Crystal record: W16AgAu (C2/m)

W16AgAu was built from Ta8Au (I4/mmm) by replacing 50% of the Au by Ag in an ordered pattern, then replacing Ta by W.

Method
We optimised the atoms and lattice with plane-wave r2SCAN in our DFT code, keeping the symmetry. We then ran the hybrid HSE06 (our DFT code) on the result. For comparison we relaxed it with PBEsol (our DFT code) and the machine-learned potential PET-MAD-S 1.6.

Computing times, on virtual CPUs of a shared AMD EPYC server
Method | k-points | One run
r2SCAN (our DFT code) | 5×5×5 | 2.2 min on 2 CPUs
r2SCAN (VASP) | 5×5×5 | not given
PBEsol (our DFT code) | 5×5×5 | 2.5 min on 1 CPU
HSE06 (our DFT code) | 5×5×5 | 4.3 min on 12 CPUs
PET-MAD-S 1.6 | n/a | under 1 s on 1 CPU
One run is the wall time to compute the 18-atom cell from scratch, at fixed geometry with those k-points, plus any analysis of its bands, orbitals and charges, which differs between methods.

HSE06 tends to make a metal's bands too wide and its moments too large, so a GGA is often nearer to measurement. The density of states is a broadened average over interpolated bands, and can be 20% or more from the value at the Fermi level itself.

Structure
The crystal is monoclinic, C2/m (No. 12), with a = 10.057 Å, b = 9.541 Å, c = 6.375 Å, β = 108.5°. Its sites are W 8j (0.3284, 0.328, 0.164), 8j (0.1722, 0.172, 0.336), 4g (0, 0.333, 0), 4h (0, 0.334, 1/2), 4i (0.3333, 0, 0.666), 4i (0.3331, 0, 0.167); Ag 2a (0, 0, 0); Au 2c (0, 0, 1/2).

Properties
Property | r2SCAN | HSE06 | PBEsol | PET-MAD-S 1.6
Formation energy (eV/atom) | 0.277 | n/a | 0.247 | 0.216
Volume per atom (Å³) | 16.11 | n/a | 15.87 | 16.11
Bulk modulus (GPa) | n/a | n/a | 291 | 238
Density of states within 0.4 eV of E_F (states/eV per atom) | 0.66 | 0.51 | 0.71 | n/a
Shear modulus (GPa) | n/a | n/a | 98 | 98
Debye temperature from elasticity (K) | n/a | n/a | 303 | 303

It has no band gap in r2SCAN, and the states at the Fermi level are mainly W d. It has none in HSE06 either. The force field EAM disagrees on the shear modulus, giving 132 GPa.

Stability
At 0 K, PBEsol finds no imaginary vibration at the zone centre. In r2SCAN it is unstable against its elements.